Relaxed structures: FePd3

In FePd3, the spins of the Fe atoms were started parallel, alternating in sign from one plane of Fe to the next, or absent. The atoms, the lattice and the sizes of the moments relaxed in each state.

FePd3 (Pm-3m), spins ferromagnetic, relaxed in r2SCAN (VASP):
{"group": "Pm-3m", "cell": {"a": 3.863}, "sites": [["Fe", "1a", 0, 0, 0], ["Pd", "3c", 0, 0.5, 0.5]]}

FePd3 (Pm-3m), spins ferromagnetic, relaxed in PBEsol (VASP):
{"group": "Pm-3m", "cell": {"a": 3.824}, "sites": [["Fe", "1a", 0, 0, 0], ["Pd", "3c", 0, 0.5, 0.5]]}

FePd3 (Pm-3m), spins ferromagnetic, relaxed in WC (Quantum ESPRESSO):
{"group": "Pm-3m", "cell": {"a": 3.84}, "sites": [["Fe", "1a", 0, 0, 0], ["Pd", "3c", 0, 0.5, 0.5]]}

FePd3 (Pm-3m), spins ferromagnetic, relaxed in MS1 (VASP):
{"group": "Pm-3m", "cell": {"a": 3.839}, "sites": [["Fe", "1a", 0, 0, 0], ["Pd", "3c", 0, 0.5, 0.5]]}

FePd3 (Pm-3m), spins ferromagnetic, relaxed in rSCAN (GPAW):
{"group": "Pm-3m", "cell": {"a": 3.865}, "sites": [["Fe", "1a", 0, 0, 0], ["Pd", "3c", 0, 0.5, 0.5]]}

FePd3 (Pm-3m), spins ferromagnetic, relaxed in vdW-DF-cx (SIESTA):
{"group": "Pm-3m", "cell": {"a": 3.833}, "sites": [["Fe", "1a", 0, 0, 0], ["Pd", "3c", 0, 0.5, 0.5]]}

FePd3 (started in Pm-3m), spins alternating (001) planes, relaxed in r2SCAN (VASP):
{"group": "P4/mmm", "cell": {"a": 3.885, "c": 3.82}, "sites": [["Fe", "1a", 0, 0, 0], ["Pd", "1c", 0.5, 0.5, 0], ["Pd", "2e", 0, 0.5, 0.5]]}

FePd3 (started in Pm-3m), spins alternating (001) planes, relaxed in PBEsol (VASP):
{"group": "P4/mmm", "cell": {"a": 3.834, "c": 3.801}, "sites": [["Fe", "1a", 0, 0, 0], ["Pd", "1c", 0.5, 0.5, 0], ["Pd", "2e", 0, 0.5, 0.5]]}

FePd3 (started in Pm-3m), spins alternating (001) planes, relaxed in MS1 (VASP):
{"group": "P4/mmm", "cell": {"a": 3.877, "c": 3.764}, "sites": [["Fe", "1a", 0, 0, 0], ["Pd", "1c", 0.5, 0.5, 0], ["Pd", "2e", 0, 0.5, 0.5]]}

FePd3 (started in Pm-3m), spins alternating (110) planes, relaxed in r2SCAN (VASP):
{"group": "P4/mmm", "cell": {"a": 3.888, "c": 3.814}, "sites": [["Fe", "1a", 0, 0, 0], ["Pd", "1c", 0.5, 0.5, 0], ["Pd", "2e", 0, 0.5, 0.5]]}

FePd3 (started in Pm-3m), spins alternating (110) planes, relaxed in PBEsol (VASP):
{"group": "P4/mmm", "cell": {"a": 3.837, "c": 3.791}, "sites": [["Fe", "1a", 0, 0, 0], ["Pd", "1c", 0.5, 0.5, 0], ["Pd", "2e", 0, 0.5, 0.5]]}

FePd3 (started in Pm-3m), spins alternating (110) planes, relaxed in MS1 (VASP):
{"group": "P4/mmm", "cell": {"a": 3.879, "c": 3.762}, "sites": [["Fe", "1a", 0, 0, 0], ["Pd", "1c", 0.5, 0.5, 0], ["Pd", "2e", 0, 0.5, 0.5]]}

FePd3 (Pm-3m), spins alternating (111) planes, relaxed in r2SCAN (VASP):
{"group": "Pm-3m", "cell": {"a": 3.867}, "sites": [["Fe", "1a", 0, 0, 0], ["Pd", "3c", 0, 0.5, 0.5]]}

FePd3 (Pm-3m), spins alternating (111) planes, relaxed in PBEsol (VASP):
{"group": "Pm-3m", "cell": {"a": 3.827}, "sites": [["Fe", "1a", 0, 0, 0], ["Pd", "3c", 0, 0.5, 0.5]]}

FePd3 (Pm-3m), spins alternating (111) planes, relaxed in MS1 (VASP):
{"group": "Pm-3m", "cell": {"a": 3.842}, "sites": [["Fe", "1a", 0, 0, 0], ["Pd", "3c", 0, 0.5, 0.5]]}

FePd3 (Pm-3m), no spin, relaxed in r2SCAN (VASP):
{"group": "Pm-3m", "cell": {"a": 3.81}, "sites": [["Fe", "1a", 0, 0, 0], ["Pd", "3c", 0, 0.5, 0.5]]}

FePd3 (Pm-3m), no spin, relaxed in PBEsol (VASP):
{"group": "Pm-3m", "cell": {"a": 3.777}, "sites": [["Fe", "1a", 0, 0, 0], ["Pd", "3c", 0, 0.5, 0.5]]}

FePd3 (Pm-3m), no spin, relaxed in WC (Quantum ESPRESSO):
{"group": "Pm-3m", "cell": {"a": 3.795}, "sites": [["Fe", "1a", 0, 0, 0], ["Pd", "3c", 0, 0.5, 0.5]]}

FePd3 (Pm-3m), no spin, relaxed in MS1 (VASP):
{"group": "Pm-3m", "cell": {"a": 3.787}, "sites": [["Fe", "1a", 0, 0, 0], ["Pd", "3c", 0, 0.5, 0.5]]}

FePd3 (Pm-3m), no spin, relaxed in rSCAN (GPAW):
{"group": "Pm-3m", "cell": {"a": 3.812}, "sites": [["Fe", "1a", 0, 0, 0], ["Pd", "3c", 0, 0.5, 0.5]]}

FePd3 (Pm-3m), no spin, relaxed in vdW-DF-cx (SIESTA):
{"group": "Pm-3m", "cell": {"a": 3.787}, "sites": [["Fe", "1a", 0, 0, 0], ["Pd", "3c", 0, 0.5, 0.5]]}
